Relaxed structures: ZrO2

In ZrO2, every Zr atom was replaced by Ti, V, Sn or W. Each began in the structure of ZrO2, and the atoms and the lattice relaxed within its symmetry.

ZrO2 (P42/mnm), relaxed in WC (Quantum ESPRESSO):
{"group": "P4_2/mnm", "cell": {"a": 4.857, "c": 3.245}, "sites": [["O", "4g", 0.1944, 0.1944, 0.5], ["Zr", "2a", 0, 0, 0]]}

WO2 (P42/mnm), relaxed in WC (Quantum ESPRESSO):
{"group": "P4_2/mnm", "cell": {"a": 4.973, "c": 2.687}, "sites": [["O", "4g", 0.2196, 0.2196, 0.5], ["W", "2a", 0, 0, 0]]}

WO2 (P42/mnm), held on the lattice of ZrO2, relaxed in PBEsol (VASP):
{"group": "P4_2/mnm", "cell": {"a": 4.854, "c": 3.243}, "sites": [["O", "4g", 0.2026, 0.2026, 0.5], ["W", "2a", 0, 0, 0]]}

WO2 (P42/mnm), held on the lattice of ZrO2, relaxed in PBE (SIESTA):
{"group": "P4_2/mnm", "cell": {"a": 4.898, "c": 3.276}, "sites": [["O", "4g", 0.2025, 0.2025, 0.5], ["W", "2a", 0, 0, 0]]}
